Relaxed structures: WMo3S4Se4

Shear strain was applied to WMo3S4Se4 between [11-20] and [1-100]. The strain is the decrease of the right angle between them, in hundredths of a radian. Only the atoms relaxed in the strained cells.

WMo3S4Se4 (P3m1), +1.8% shear strain between [11-20] and [1-100], relaxed in PBE+D3(BJ) (VASP):
12
Lattice="1.6311 2.7962 0 1.581 -2.7673 0 0 0 -24.8169" pbc="T T T"
Se 1.59 -0.913 -23.403
W 1.613 0.942 -21.68
S 1.59 -0.913 -20.138
Se 1.622 0.941 -17.177
Mo 1.598 -0.913 -15.476
Se 1.622 0.941 -13.778
S 1.59 -0.913 -10.832
Mo 1.613 0.942 -9.285
S 1.59 -0.913 -7.742
Se 1.622 0.942 -4.781
Mo 1.599 -0.913 -3.069
S 1.622 0.942 -1.539

WMo3S4Se4 (P3m1), +3.6% shear strain between [11-20] and [1-100], relaxed in PBE+D3(BJ) (VASP):
12
Lattice="1.6561 2.8107 0 1.556 -2.7529 0 0 0 -24.8169" pbc="T T T"
Se 1.574 -0.898 -23.403
W 1.62 0.956 -21.68
S 1.573 -0.898 -20.138
Se 1.639 0.956 -17.177
Mo 1.591 -0.898 -15.476
Se 1.639 0.956 -13.778
S 1.574 -0.898 -10.832
Mo 1.618 0.956 -9.285
S 1.573 -0.898 -7.743
Se 1.639 0.956 -4.781
Mo 1.593 -0.898 -3.069
S 1.64 0.956 -1.54

WMo3S4Se4 (P3m1), +5.4% shear strain between [11-20] and [1-100], relaxed in PBE+D3(BJ) (VASP):
12
Lattice="1.6812 2.8251 0 1.531 -2.7384 0 0 0 -24.8169" pbc="T T T"
Se 1.556 -0.881 -23.403
W 1.625 0.972 -21.68
S 1.554 -0.881 -20.138
Se 1.658 0.968 -17.177
Mo 1.587 -0.885 -15.476
Se 1.658 0.968 -13.778
S 1.552 -0.882 -10.832
Mo 1.619 0.971 -9.286
S 1.551 -0.882 -7.743
Se 1.66 0.968 -4.78
Mo 1.591 -0.885 -3.069
S 1.662 0.968 -1.54
